Relaxed structures: HfO2

In HfO2, one Hf atom in 8 was replaced by Mg, In or Sn. All runs used one cell of 24 atoms, in which the atoms and the lattice relaxed.

Mg substituting for Hf in HfO2 (P21/c), 1 in 8, spin-polarized, relaxed in r2SCAN:
24
Lattice="4.3096 0.0086 5.1564 -5.2014 5.1331 0.0267 -5.1935 -5.1252 0.0032" pbc="T T T"
O -4.946 -1.256 0.135
O -5.028 3.886 0.097
O -2.986 1.537 0.667
O -8.165 1.53 0.789
Hf -6.481 -2.445 1.089
Hf -6.506 2.814 1.109
Hf -4.272 0.203 1.516
Mg 0.867 0.112 1.552
O -2.629 -0.982 1.881
O -2.695 4.039 1.939
O -5.834 1.304 2.465
O -0.706 1.315 2.529
O -5.426 -1.271 2.688
O -0.268 -1.34 2.712
O -3.371 -3.993 3.186
O -3.477 0.978 3.355
Hf -1.775 -0.176 3.67
Hf -6.964 -0.137 3.686
Hf 0.433 -2.757 4.071
Hf 0.449 2.396 4.085
O -3.107 3.59 4.405
O -3.095 -1.504 4.564
O -1.143 -3.791 4.993
O -1.1 1.277 5.079

Mg substituting for Hf in HfO2 (P21/c), 1 in 8, spin-polarized, relaxed in PBEsol:
24
Lattice="4.2806 0.0022 5.1392 -5.179 5.131 0.0309 -5.175 -5.127 0.0233" pbc="T T T"
O -4.933 -1.249 0.137
O -4.995 3.866 0.088
O -3.012 1.596 0.731
O -3.001 -3.53 0.791
Hf -6.468 -2.406 1.116
Hf -6.492 2.802 1.114
Mg 0.894 0.108 1.518
Hf -4.281 0.206 1.528
O -2.605 -0.943 1.848
O -7.779 -0.998 1.894
O -5.833 1.295 2.487
O -0.71 1.324 2.532
O -0.26 -1.353 2.702
O -5.367 -1.287 2.697
O -3.394 -4.06 3.308
O -3.475 0.944 3.374
Hf -6.945 -0.185 3.685
Hf -1.754 -0.193 3.653
Hf 0.411 -2.784 4.089
Hf 0.407 2.382 4.082
O -3.099 3.551 4.411
O -3.064 -1.58 4.475
O -1.174 -3.815 5.002
O -1.127 1.254 5.082

Mg substituting for Hf in HfO2 (P21/c), 1 in 8, spin-polarized, relaxed in r2SCAN+D3(BJ):
24
Lattice="4.3003 0.0087 5.1436 -5.1895 5.1205 0.0262 -5.1822 -5.1131 0.003" pbc="T T T"
O -4.935 -1.254 0.133
O -5.015 3.877 0.096
O -2.972 1.523 0.659
O -8.143 1.515 0.782
Hf -6.467 -2.438 1.088
Hf -6.491 2.806 1.106
Mg 0.864 0.112 1.544
Hf -4.262 0.203 1.512
O -2.628 -0.989 1.882
O -2.698 4.02 1.94
O -5.821 1.301 2.46
O -0.703 1.31 2.523
O -5.416 -1.266 2.68
O -0.264 -1.334 2.703
O -3.358 -3.973 3.166
O -3.464 0.983 3.343
Hf -1.77 -0.176 3.662
Hf -6.95 -0.136 3.676
Hf 0.431 -2.75 4.061
Hf 0.449 2.391 4.073
O 2.085 -1.533 4.373
O -3.094 -1.491 4.56
O -1.14 -3.783 4.983
O -1.098 1.275 5.067

Mg substituting for Hf in HfO2 (P21/c), 1 in 8, spin-polarized, relaxed in HSE06:
24
Lattice="4.3021 -0.0005 5.1795 -5.1909 5.1377 0.0165 -5.189 -5.1359 0.0161" pbc="T T T"
O -4.917 -1.256 0.128
O -5.01 3.925 0.101
O -8.139 1.505 0.737
O -3.028 1.608 0.758
Hf -6.464 -2.465 1.093
Hf -6.445 2.843 1.074
Hf -4.271 0.191 1.531
Mg 0.83 0.127 1.615
O -2.621 -1.001 1.868
O -2.685 4.096 1.913
O -5.837 1.311 2.465
O -0.725 1.305 2.526
O -5.437 -1.293 2.697
O -0.259 -1.339 2.711
O -3.424 -4.082 3.291
O -3.506 0.922 3.414
Hf -1.781 -0.193 3.686
Hf -6.975 -0.128 3.726
Hf 0.425 -2.749 4.059
Hf 0.486 2.376 4.097
O -3.057 3.529 4.387
O -3.054 -1.555 4.566
O -1.13 -3.786 5.024
O -1.099 1.263 5.095

In substituting for Hf in HfO2 (P21/c), 1 in 8, spin-polarized, relaxed in r2SCAN:
24
Lattice="4.297 -0.0004 5.2248 -5.1726 5.177 0.0074 -5.1734 -5.1778 0.0088" pbc="T T T"
O -4.931 -1.247 0.116
O -4.971 3.891 0.076
O -3.065 -3.435 0.797
O -3.063 1.711 0.808
Hf -6.463 -2.404 1.096
Hf -6.523 2.795 1.094
In 0.912 0.147 1.542
Hf -4.287 0.206 1.526
O -2.547 -0.863 1.804
O -7.646 -0.942 1.859
O -5.852 1.302 2.491
O -0.712 1.352 2.542
O -0.257 -1.378 2.744
O -5.315 -1.324 2.726
O -3.504 0.9 3.412
O 1.696 0.902 3.494
Hf -6.923 -0.214 3.721
Hf -1.768 -0.198 3.701
Hf 0.442 -2.809 4.143
Hf 0.453 2.395 4.139
O -2.993 -1.675 4.442
O -3.01 3.494 4.429
O -1.148 -3.877 5.064
O -1.114 1.259 5.127

In substituting for Hf in HfO2 (P21/c), 1 in 8, spin-polarized, relaxed in PBEsol (doubtful):
24
Lattice="4.2775 -0.0004 5.1993 -5.1595 5.1671 0.0159 -5.1608 -5.1682 0.0176" pbc="T T T"
O -4.915 -1.244 0.118
O -4.959 3.884 0.079
O -3.058 -3.421 0.797
O -3.058 1.712 0.824
Hf -6.447 -2.395 1.106
Hf -6.503 2.794 1.098
Hf -4.28 0.213 1.527
In 0.908 0.155 1.535
O -2.546 -0.864 1.801
O -7.625 -0.929 1.856
O -5.839 1.303 2.498
O -0.725 1.348 2.542
O -0.261 -1.377 2.729
O -5.304 -1.327 2.721
O -3.498 0.89 3.414
O 1.689 0.9 3.482
Hf -6.911 -0.216 3.717
Hf -1.764 -0.207 3.693
Hf 0.43 -2.809 4.125
Hf 0.443 2.377 4.126
O -2.997 -1.675 4.43
O -3.011 3.483 4.411
O -1.16 -3.868 5.05
O -1.124 1.254 5.116

In substituting for Hf in HfO2 (P21/c), 1 in 8, spin-polarized, relaxed in r2SCAN+D3(BJ):
24
Lattice="4.2875 -0.0009 5.2108 -5.1586 5.1704 0.0048 -5.1588 -5.1704 0.0067" pbc="T T T"
O -4.913 -1.244 0.109
O -4.954 3.887 0.071
O -3.064 -3.421 0.804
O -3.058 1.717 0.811
Hf -6.442 -2.399 1.089
Hf -6.505 2.79 1.089
In 0.909 0.148 1.537
Hf -4.275 0.206 1.519
O -7.62 -0.932 1.841
O -2.532 -0.852 1.788
O -5.839 1.302 2.485
O -0.711 1.352 2.536
O -0.251 -1.378 2.732
O -5.296 -1.323 2.712
O -3.498 0.891 3.407
O 1.687 0.891 3.494
Hf -6.901 -0.214 3.708
Hf -1.759 -0.197 3.689
Hf 0.442 -2.806 4.13
Hf 0.452 2.392 4.125
O -2.977 -1.68 4.418
O -2.994 3.479 4.405
O -1.145 -3.875 5.053
O -1.112 1.257 5.114

In substituting for Hf in HfO2 (P21/c), 1 in 8, spin-polarized, relaxed in HSE06:
24
Lattice="4.3195 -0.0279 5.2369 -5.1989 5.1973 -0.0204 -5.1624 -5.1607 0.0047" pbc="T T T"
O -4.955 -1.233 0.109
O -4.991 3.893 0.054
O -2.979 1.587 0.606
O -3.067 -3.475 0.809
Hf -6.469 -2.359 1.05
Hf -6.589 2.803 1.09
In 0.913 0.108 1.52
Hf -4.276 0.221 1.501
O -7.702 -0.969 1.912
O -2.569 -0.891 1.852
O -5.845 1.307 2.462
O -0.631 1.363 2.517
O -5.329 -1.284 2.707
O -0.256 -1.376 2.756
O -3.458 0.992 3.306
O 1.737 0.932 3.592
Hf -6.899 -0.237 3.714
Hf -1.787 -0.196 3.685
Hf 0.409 2.439 4.125
Hf 0.486 -2.816 4.151
O -3.024 -1.602 4.489
O -3.022 3.519 4.484
O -1.103 -3.888 5.05
O -1.096 1.268 5.113

Sn substituting for Hf in HfO2 (P21/c), 1 in 8, relaxed in r2SCAN:
24
Lattice="4.276 -0.0257 5.272 -5.1376 5.1763 -0.0256 -5.099 -5.1381 -0.0059" pbc="T T T"
O -4.867 -1.211 0.106
O -4.894 3.974 0.127
O -3.057 -3.48 0.777
O -3.039 1.701 0.769
Hf -6.41 -2.357 1.073
Hf -6.48 2.802 1.076
Hf -4.21 0.233 1.513
Sn 0.937 0.148 1.593
O -7.596 -0.883 1.838
O -2.52 -0.897 1.849
O -5.779 1.331 2.464
O -0.639 1.288 2.462
O -5.3 -1.326 2.753
O -0.176 -1.34 2.751
O -3.449 0.907 3.395
O 1.669 0.875 3.437
Hf -6.848 -0.19 3.726
Hf -1.753 -0.203 3.721
Hf 0.482 -2.81 4.163
Hf 0.486 2.362 4.156
O -2.93 -1.666 4.478
O -2.939 3.464 4.478
O -1.117 -3.854 5.074
O -1.095 1.281 5.106

Sn substituting for Hf in HfO2 (P21/c), 1 in 8, relaxed in PBEsol:
24
Lattice="4.2508 -0.0172 5.2281 -5.115 5.1781 -0.0108 -5.087 -5.1504 0.0005" pbc="T T T"
O -4.848 -1.22 0.101
O -4.868 3.961 0.119
O -3.059 -3.443 0.8
O -3.045 1.733 0.802
Hf -6.393 -2.357 1.077
Hf -6.45 2.81 1.084
Hf -4.209 0.236 1.512
Sn 0.92 0.168 1.567
O -7.553 -0.851 1.807
O -2.5 -0.863 1.809
O -5.773 1.339 2.48
O -0.657 1.306 2.475
O -5.283 -1.332 2.729
O -0.179 -1.342 2.718
O -3.463 0.873 3.409
O 1.645 0.853 3.441
Hf -6.827 -0.201 3.712
Hf -1.751 -0.211 3.699
Hf 0.466 -2.813 4.131
Hf 0.467 2.36 4.133
O -2.913 -1.707 4.42
O -2.917 3.438 4.422
O -1.118 -3.881 5.072
O -1.107 1.271 5.095

Sn substituting for Hf in HfO2 (P21/c), 1 in 8, relaxed in r2SCAN+D3(BJ):
24
Lattice="4.2625 -0.0211 5.2461 -5.118 5.174 -0.0237 -5.0848 -5.1411 -0.0088" pbc="T T T"
O -4.847 -1.215 0.095
O -4.868 3.968 0.117
O -3.059 -3.455 0.794
O -3.043 1.724 0.789
Hf -6.392 -2.358 1.067
Hf -6.453 2.801 1.07
Hf -4.201 0.231 1.505
Sn 0.927 0.157 1.578
O -7.558 -0.858 1.802
O -2.497 -0.872 1.815
O -5.767 1.336 2.464
O -0.645 1.296 2.464
O -5.277 -1.328 2.727
O -0.168 -1.338 2.726
O -3.453 0.882 3.4
O 1.649 0.855 3.44
Hf -6.825 -0.192 3.705
Hf -1.744 -0.203 3.701
Hf 0.479 -2.807 4.142
Hf 0.481 2.364 4.138
O -2.904 -1.694 4.429
O -2.912 3.441 4.432
O -1.111 -3.868 5.069
O -1.096 1.275 5.093

Sn substituting for Hf in HfO2 (P21/c), 1 in 8, relaxed in HSE06:
24
Lattice="4.286 -0.0339 5.2818 -5.1516 5.1697 -0.0322 -5.1037 -5.1225 -0.0037" pbc="T T T"
O -4.884 -1.201 0.109
O -4.915 3.983 0.135
O -3.035 1.681 0.746
O -3.056 -3.498 0.762
Hf -6.419 -2.353 1.07
Hf -6.498 2.796 1.072
Hf -4.21 0.232 1.515
Sn 0.951 0.135 1.606
O -7.622 -0.901 1.864
O -2.537 -0.919 1.876
O -0.624 1.273 2.45
O -5.778 1.323 2.454
O -5.318 -1.323 2.762
O -0.185 -1.341 2.762
O -3.44 0.927 3.376
O 1.682 0.884 3.425
Hf -6.863 -0.184 3.731
Hf -1.757 -0.201 3.724
Hf 0.49 -2.806 4.171
Hf 0.495 2.357 4.161
O -2.946 -1.638 4.51
O -2.956 3.473 4.507
O -1.118 -3.828 5.061
O -1.088 1.286 5.103
